Relaxed structures: Fe2O3

Films of Fe2O3 with (0001) faces were cut to different thicknesses. Each has the bulk's composition, and bare surfaces. The in-plane lattice was held at the bulk's, and all atoms relaxed.

Fe2O3 (R-3c), spin-polarized, relaxed in PBEsol (GPAW):
{"group": "R-3c", "cell": {"a": 4.729, "c": 13.269}, "sites": [["Fe", "12c", 0, 0, 0.1546], ["O", "18e", 0, 0.3138, 0.25]]}
